Relaxed structures: BaZrF6

In BaZrF6, a fraction x of the Zr atoms was replaced by Hf. Every composition used one cell of 16 atoms with 2 of these sites, and the atoms and the lattice relaxed.

BaZrF6 (Cmme), relaxed in HSE06 (VASP):
{"group": "Cmme", "cell": {"a": 7.664, "b": 11.39, "c": 5.543}, "sites": [["Ba", "4g", 0, 0.25, 0.5553], ["F", "8m", 0, 0.0702, 0.8509], ["F", "16o", 0.1929, 0.1248, 0.2499], ["Zr", "4a", 0.25, 0, 0]]}

BaZrF6 (Cmme), relaxed in vdW-DF-cx (SIESTA) (doubtful: it relaxed to a cell whose proportions differ from the given one's by over 8%):
{"group": "Cmme", "cell": {"a": 7.539, "b": 11.859, "c": 5.143}, "sites": [["Ba", "4g", 0, 0.25, 0.5928], ["F", "8m", 0, 0.053, 0.809], ["F", "16o", 0.1906, 0.1317, 0.2444], ["Zr", "4a", 0.25, 0, 0]]}

Ba2HfZrF12 (C222), relaxed in vdW-DF-cx (SIESTA) (doubtful: it relaxed to a cell whose proportions differ from the given one's by over 8%):
{"group": "C222", "cell": {"a": 7.539, "b": 11.759, "c": 5.2}, "sites": [["Ba", "4k", 0.25, 0.25, 0.4136], ["F", "8l", 0.0581, 0.1312, 0.7544], ["F", "8l", 0.0591, 0.3697, 0.7556], ["F", "8l", 0.2485, 0.4451, 0.1844], ["Hf", "2b", 0, 0.5, 0], ["Zr", "2a", 0, 0, 0]]}

BaHfF6 (Cmme), relaxed in HSE06 (VASP) (doubtful: two programs disagree under PBEsol):
{"group": "Cmme", "cell": {"a": 7.592, "b": 11.353, "c": 5.526}, "sites": [["Ba", "4g", 0, 0.25, 0.5562], ["F", "8m", 0, 0.0695, 0.852], ["F", "16o", 0.1929, 0.1241, 0.2483], ["Hf", "4a", 0.25, 0, 0]]}

BaHfF6 (Cmme), relaxed in PBEsol (GPAW) (doubtful: two programs disagree under PBEsol):
{"group": "Cmme", "cell": {"a": 7.561, "b": 11.396, "c": 5.484}, "sites": [["Ba", "4g", 0, 0.25, 0.5599], ["F", "8m", 0, 0.0675, 0.8467], ["F", "16o", 0.1928, 0.126, 0.2498], ["Hf", "4a", 0.25, 0, 0]]}

BaHfF6 (Cmme), relaxed in r2SCAN (VASP) (doubtful: two programs disagree under PBEsol):
{"group": "Cmme", "cell": {"a": 7.541, "b": 11.465, "c": 5.435}, "sites": [["Ba", "4g", 0, 0.25, 0.5634], ["F", "8m", 0, 0.0651, 0.8425], ["F", "16o", 0.1922, 0.1257, 0.2468], ["Hf", "4a", 0.25, 0, 0]]}

BaHfF6 (Cmme), relaxed in vdW-DF-cx (SIESTA) (doubtful: it relaxed to a cell whose proportions differ from the given one's by over 8%):
{"group": "Cmme", "cell": {"a": 7.522, "b": 11.712, "c": 5.221}, "sites": [["Ba", "4g", 0, 0.25, 0.5839], ["F", "8m", 0, 0.0558, 0.8191], ["F", "16o", 0.1916, 0.1301, 0.2451], ["Hf", "4a", 0.25, 0, 0]]}
